Orthorhombic Hf3Zr5Au8In4 from first principles

This crystal was derived from Hf2Au2In (P42/mnm) by replacing 62.5% of the Hf by Zr in an ordered pattern.

Method
The geometry is from r2SCAN (500 eV cutoff) under symmetry constraints. Values from the hybrid HSE06 and PBEsol follow a separate relaxation.

Computing times, on virtual CPUs of a shared AMD EPYC server
Method | k-points | One run
r2SCAN | 4×4×5 | 3.2 min on 2 CPUs
PBEsol | 4×4×5 | 4.2 min on 1 CPU
r2SCAN+rVV10 | 4×4×5 | 1.7 min on 2 CPUs
HSE06 | 4×4×5 | 3 min on 12 CPUs
One run is the wall time to compute the 20-atom cell from scratch, at fixed geometry with those k-points, plus any analysis of its bands, orbitals and charges, which differs between methods.

HSE06 tends to make a metal's bands too wide and its moments too large, so a GGA is often nearer to measurement. The density of states is a broadened average over interpolated bands, and can be 20% or more from the value at the Fermi level itself.

Structure
The crystal is orthorhombic (Amm2). Its primitive cell in extended XYZ format, in Å:
20
Lattice="7.5688 0.0123 0 0.0123 7.5688 0 0 0 7.0414" pbc="T T T"
In 7.573 3.804 1.763
In 7.573 3.804 5.279
In 3.804 7.573 1.763
In 3.804 7.573 5.279
Hf 1.122 1.122 0
Hf 2.665 4.907 3.521
Hf 4.907 2.665 3.521
Zr 6.446 6.446 0
Zr 2.307 5.28 0
Zr 5.28 2.307 0
Zr 6.099 6.099 3.521
Zr 1.492 1.492 3.521
Au 2.805 2.805 1.452
Au 4.756 4.756 5.576
Au 0.999 6.6 4.969
Au 6.6 0.999 2.073
Au 4.756 4.756 1.466
Au 2.805 2.805 5.59
Au 6.6 0.999 4.969
Au 0.999 6.6 2.073

Properties
Property | Method and value
Formation energy (eV/atom) | r2SCAN gives −0.580, HSE06 gives −0.553, PBEsol gives −0.563
Volume per atom (Å³) | r2SCAN gives 20.17, HSE06 gives 20.15, PBEsol gives 19.71
Bulk modulus (GPa) | r2SCAN gives 140, PBEsol gives 143
Density of states within 0.4 eV of E_F (states/eV per atom) | r2SCAN gives 0.54, HSE06 gives 0.43, PBEsol gives 0.57

It has no band gap in r2SCAN, and the states at the Fermi level are mainly Zr d and Hf d. It has none in HSE06 either.

Stability
At 0 K, PBEsol finds no imaginary vibration at the zone centre.